Relaxed structures: CaMnBi2

In CaMnBi2, every Ca atom was replaced by Mg, Sr, Cd or Eu. Each began in the structure of CaMnBi2, and the atoms and the lattice relaxed within its symmetry.

CaMnBi2 (P4/nmm), spin-polarized, relaxed in PW91 (SIESTA):
{"group": "P4/nmm", "origin": 2, "cell": {"a": 4.549, "c": 10.858}, "sites": [["Bi", "2b", 0.25, 0.75, 0.5], ["Bi", "2c", 0.25, 0.25, 0.1604], ["Ca", "2c", 0.25, 0.25, 0.7378], ["Mn", "2a", 0.25, 0.75, 0]]}

CdMnBi2 (P4/nmm), spin-polarized, unstable to distortion according to a learned potential, relaxed in PBEsol (VASP):
{"group": "P4/nmm", "origin": 2, "cell": {"a": 4.613, "c": 8.925}, "sites": [["Bi", "2b", 0.25, 0.75, 0.5], ["Bi", "2c", 0.25, 0.25, 0.1962], ["Cd", "2c", 0.25, 0.25, 0.7979], ["Mn", "2a", 0.25, 0.75, 0]]}

CdMnBi2 (P4/nmm), spin-polarized, unstable to distortion according to a learned potential, relaxed in PW91 (SIESTA):
{"group": "P4/nmm", "origin": 2, "cell": {"a": 4.707, "c": 9.335}, "sites": [["Bi", "2b", 0.25, 0.75, 0.5], ["Bi", "2c", 0.25, 0.25, 0.1966], ["Cd", "2c", 0.25, 0.25, 0.7971], ["Mn", "2a", 0.25, 0.75, 0]]}

EuMnBi2 (P4/nmm), held on the lattice of CaMnBi2, spin-polarized, relaxed in PBEsol (VASP):
{"group": "P4/nmm", "origin": 2, "cell": {"a": 4.447, "c": 10.531}, "sites": [["Bi", "2b", 0.25, 0.75, 0.5], ["Bi", "2c", 0.25, 0.25, 0.1587], ["Eu", "2c", 0.25, 0.25, 0.7436], ["Mn", "2a", 0.25, 0.75, 0]]}
